Relaxed structures: AgAl3

In AgAl3, every Ag atom was replaced by V or Cu. Each began in the structure of AgAl3, and the atoms and the lattice relaxed within its symmetry.

AgAl3 (I4/mmm), relaxed in PBE (Quantum ESPRESSO):
{"group": "I4/mmm", "cell": {"a": 4.08, "c": 8.157}, "sites": [["Ag", "2b", 0, 0, 0.5], ["Al", "2a", 0, 0, 0], ["Al", "4d", 0, 0.5, 0.25]]}

CuAl3 (I4/mmm), held on the lattice of AgAl3, relaxed in PBEsol (VASP):
{"group": "I4/mmm", "cell": {"a": 4.038, "c": 8.067}, "sites": [["Al", "2a", 0, 0, 0], ["Al", "4d", 0, 0.5, 0.25], ["Cu", "2b", 0, 0, 0.5]]}

CuAl3 (I4/mmm), held on the lattice of AgAl3, relaxed in PBE (Quantum ESPRESSO):
{"group": "I4/mmm", "cell": {"a": 4.08, "c": 8.157}, "sites": [["Al", "2a", 0, 0, 0], ["Al", "4d", 0, 0.5, 0.25], ["Cu", "2b", 0, 0, 0.5]]}
